Monoclinic Mg2BeHgZn2Te6 from first principles

Mg2BeHgZn2Te6 was built from MgHgZnTe3 (Imm2; itself made from ZnTe by substitution) by replacing 50% of the Hg by Be in an ordered pattern.

Our DFT code relaxed the cell in HSE06, with our DFT code's soft PAW datasets, plane waves to 420 eV, Gaussian smearing of 0.02 eV, and energies, forces and stresses corrected to twice the k-points along each axis by r2SCAN's change. A copy was also relaxed with r2SCAN (our DFT code) and the machine-learned potential MACE-MPA-0.

Computing times, on virtual CPUs of a shared AMD EPYC server
Method | k-points | One run
HSE06 (our DFT code) | 3×3×3 | 1.9 min on 2 CPUs
r2SCAN (our DFT code) | 4×4×4 | 2.4 min on 1 CPU
mBJ (VASP) | 4×4×4 | not given
SCAN+rVV10 (VASP) | 4×4×4 | not given
HSE12s (our DFT code) | 3×3×3 | 2 min on 2 CPUs
MACE-MPA-0 | n/a | under 1 s on 1 CPU
One run is the wall time to compute the 12-atom cell from scratch, at fixed geometry with those k-points, plus any analysis of its bands, orbitals and charges, which differs between methods. Semilocal runs correct the energies, forces and stresses of HSE06 (our DFT code) and HSE12s (our DFT code) for a coarse k-mesh, and a single run's time leaves them out.

Spin-orbit coupling is left out of the properties listed below, though the crystal holds Hg and Te. The HSE06 k-mesh is coarse, which can put its gap about 0.05 eV off.

The crystal is monoclinic (C2). Its primitive cell in extended XYZ format, in Å:
12
Lattice="-4.4076 4.4002 0 -4.4032 -4.3958 0 2.2016 2.1979 9.3519" pbc="T T T"
Mg -2.204 2.2 6.29
Mg -2.202 -2.198 6.218
Zn 0 0 3.063
Zn -4.405 0.002 3.015
Te -4.369 2.174 4.561
Te -4.442 -2.17 4.561
Te -6.616 0.201 1.534
Te -2.195 -0.197 1.534
Te -2.443 4.415 7.937
Te -1.964 -0.015 7.937
Be -2.202 -2.198 0.081
Hg -2.204 2.2 0.029

At 0 K, HSE06 finds no imaginary vibration at the zone centre. Its HSE06 energy of mixing from MgHgZnTe3 and MgBeZnTe3 in the Imm2 structure is −7 meV/atom.

Property | HSE06 | r2SCAN | MACE-MPA-0
Band gap (eV) | 2.09 | 1.68 | n/a
Formation energy (eV/atom) | −0.660 | −0.628 | −0.533
Volume per atom (Å³) | 30.20 | 30.16 | 31.15
Bulk modulus (GPa) | n/a | n/a | 41

In HSE06 the gap is direct in this ordered cell. LDA in the program GPAW disagrees on the band gap, giving 1.15 eV.